Relaxed structures: Al3B5N8

In Al3B5N8, every Al atom was replaced by Sc, In or Sb. Each began in the structure of Al3B5N8, and the atoms and the lattice relaxed within its symmetry.

Sc3B5N8 (P3m1), held on the lattice of Al3B5N8, relaxed in PBE+D3(BJ):
{"group": "P3m1", "cell": {"a": 2.625, "c": 26.679}, "sites": [["B", "1a", 0, 0, 0.0517], ["B", "1a", 0, 0, 0.3104], ["B", "1a", 0, 0, 0.4301], ["B", "1a", 0, 0, 0.5498], ["B", "1a", 0, 0, 0.9406], ["N", "1b", "1/3", "2/3", 0.2086], ["N", "1b", "1/3", "2/3", 0.431], ["N", "1b", "1/3", "2/3", 0.7347], ["N", "1b", "1/3", "2/3", 0.943], ["N", "1c", "2/3", "1/3", 0.0539], ["N", "1c", "2/3", "1/3", 0.3116], ["N", "1c", "2/3", "1/3", 0.5504], ["N", "1c", "2/3", "1/3", 0.8444], ["Sc", "1a", 0, 0, 0.1667], ["Sc", "1a", 0, 0, 0.6811], ["Sc", "1a", 0, 0, 0.7917]]}
